Crystal record: Mn2NiTeO6 (P21/c)

The starting structure is that of FeMn2ReO6 (P-1), with Fe replaced by Ni, and Re replaced by Te.

Method
VASP relaxed the atoms and the lattice in PBE+U, with PBE PAW potentials (O, Mn_pv, Ni_pv, Te), a 520 eV cutoff, Gaussian smearing of 0.05 eV, U = 3.9 eV on Mn d, U = 6.2 eV on Ni d and 4×4×3 k-points along the computed cell's own vectors. r2SCAN was run once at that geometry, with no U, from the same starting spins. The spins are collinear and spin–orbit coupling is left out, so no moment has an orbital part. An atom's moment is the part within a sphere round it, so the atoms' moments needn't add up to the cell's. In a test, such moments on V to Ni lay typically 0.2 to 0.4 μB from measured ordered moments. In a test, a search of spin orders like the one below ended with antiparallel spins for three in four known antiferromagnets, and with parallel ones for seven in eight ferromagnets.

Computing times, on virtual CPUs of a shared Intel Xeon server
Method | k-points | Work | Runs | Total CPU time
PBE+U (VASP) | 4×4×3 | 1 cell of 20 atoms, relaxed | 12 | 4.9 h
r2SCAN (VASP) | 4×4×3 | 1 cell of 20 atoms, fixed geometry | 1 | 38 min
A total includes any relaxation, mostly from another method's geometry, and further runs for band edges, spin states, other properties or references, whose cells and meshes can differ.

The PBE+U formation energy is against the pure elements, each relaxed by the same method but with no U on Mn or Ni. It includes the fitted corrections of Wang et al. (2021) that the Materials Project uses: −0.687 eV for each O, −1.668 eV for each Mn and −2.541 eV for each Ni. In a test on known compounds, such values lay typically 0.05 eV per atom from measured enthalpies, and over 0.18 in one case of ten. It doesn't show whether the crystal is stable against other compounds.

Structure
The crystal is monoclinic (P21/c). Its 20-atom cell in POSCAR format:
Mn2NiTeO6
1.0
5.2834 -0.0043 0.0255
0.0044 5.4489 -0.0062
0.0449 0.0087 7.756
O Mn Ni Te
12 4 2 2
Direct
0.8198 0.7943 0.425
0.3198 0.7057 0.925
0.1802 0.2057 0.575
0.6802 0.2943 0.075
0.8017 0.8126 0.0583
0.3017 0.6874 0.5583
0.1983 0.1874 0.9417
0.6983 0.3126 0.4417
0.3747 0.9379 0.2364
0.8747 0.5621 0.7364
0.6253 0.0621 0.7636
0.1253 0.4379 0.2636
0.983 0.0541 0.2436
0.483 0.4459 0.7436
0.017 0.9459 0.7564
0.517 0.5541 0.2564
0 0.5 0
0.5 0 0.5
0 0.5 0.5
0.5 0 0

Spin moments in μB, in the same order of atoms:
PBE+U: 0.02 −0.02 0.02 −0.02 −0.01 0.01 −0.01 0.01 0.02 −0.02 0.02 −0.02 4.62 −4.62 4.62 −4.62 −1.79 1.79 0.01 −0.01
r2SCAN: 0.04 −0.04 0.04 −0.04 −0.01 0.01 −0.01 0.01 0.03 −0.03 0.03 −0.03 4.54 −4.54 4.54 −4.54 −1.68 1.68 0.01 −0.01

Results
Property | Method and value
Net spin moment of the 20-atom cell | PBE+U gives 0.00 μB, r2SCAN gives 0.00 μB
Formation energy | PBE+U gives −1.706 eV/atom
Volume | PBE+U gives 11.16 Å³ per atom

In PBE+U the state given has antiparallel spins that cancel, and a gap at the computed k-points. Its spins started with sizes of 5 μB on Mn and 3 μB on Ni. The crystal was first relaxed from a start with parallel spins, and two other patterns of signs were then tried at that geometry. The lower lay 13 meV per atom of Mn or Ni below the first state, so it was relaxed in its turn and is the one given. The first had parallel spins, with a net moment of 24.00 μB for this cell. An order that wasn't tried may lie lower. The relaxation kept the symmetry of the atoms and their starting spins. Any distortions of under 0.02 Å were then averaged out. The crystal started in the space group P-1 and ended in P21/c. That change may belong to this one state at 0 K, and need not be seen in a sample.